VZn3Ga3 (R-3m)

The starting structure is a calculated one, made by putting other elements into a structure from the Materials Project or the Crystallography Open Database and relaxing it with the learned potential PET-OMat.

How was it computed?
Our DFT code relaxed the cell in r2SCAN, with our DFT code's soft PAW datasets, plane waves to 500 eV, Gaussian smearing of 0.1 eV. A copy was also relaxed with PBEsol (our DFT code).

Computing times, on virtual CPUs of a shared AMD EPYC server
Method | k-points | One run
r2SCAN (our DFT code) | 9×9×9 | 60 s on 1 CPU
PBEsol (our DFT code) | 9×9×9 | 44 s on 1 CPU
MS1 (VASP) | 9×9×9 | not given
r2SCAN+SOC (our DFT code) | 9×9×9 | 64 s on 2 CPUs
HSE06 (our DFT code) | 7×7×7 | 39 s on 6 CPUs
HSEsol (our DFT code) | 7×7×7 | 39 s on 6 CPUs
PBEsol+DMFT (w2dynamics) | 8×8×8 | not given
One run is the wall time to compute the 7-atom cell from scratch, at fixed geometry with those k-points, plus any analysis of its bands, orbitals and charges, which differs between methods. DMFT's k-points and times are for primitive cells, which can have fewer atoms, and one run covers its bands and all the iterations of its loop.

The resistivity is only the part that phonons cause in a perfect, ordered crystal, by the Boltzmann equation with harmonic phonons and no thermal expansion. In tests, half of 74 compounds measured 1.1 to 2 times r2SCAN's value, or 1.2 to 2.1 times PBEsol's, in part from their defects. A quarter measured more, carbides often several times as much, and a few about a third less than was computed. The mean over directions is the inverse of the mean conductivity, and is near a polycrystal's value.

Where are the atoms?
The crystal is trigonal (R-3m). Its primitive cell in POSCAR format:
VZn3Ga3
1.0
2.6421 1.5254 4.4995
-2.6421 1.5254 4.4995
0 -3.0508 4.4995
V Zn Ga
1 3 3
Direct
0 0 0
0 0 0.5
0.5 0 0
0 0.5 0
0.5 0.5 0
0 0.5 0.5
0.5 0 0.5

What does the calculation predict?
Property | Method and value
Formation energy (eV/atom) | r2SCAN gives −0.124, PBEsol gives −0.130
Volume per atom (Å³) | r2SCAN gives 15.54, PBEsol gives 15.34
Resistivity from phonons at 300 K (mean over directions), in μΩ cm | r2SCAN gives 15.3, PBEsol gives 13.8
Bulk modulus (GPa) | PBEsol gives 106

It has no band gap in r2SCAN, and the states at the Fermi level are mainly V d and Ga p. It has none in HSE06 or HSEsol either. Dynamical mean-field theory (PBEsol+DMFT in w2dynamics; U = 4.9 eV and J = 0.64 eV on V d) describes the paramagnet at 600 K. Such results depend on U and J. The paramagnet is a Fermi liquid. It has a mass enhancement of 1.1 and no large unscreened d moment.

What is known of its stability?
At 0 K, r2SCAN finds no imaginary vibration in a supercell of 56 atoms.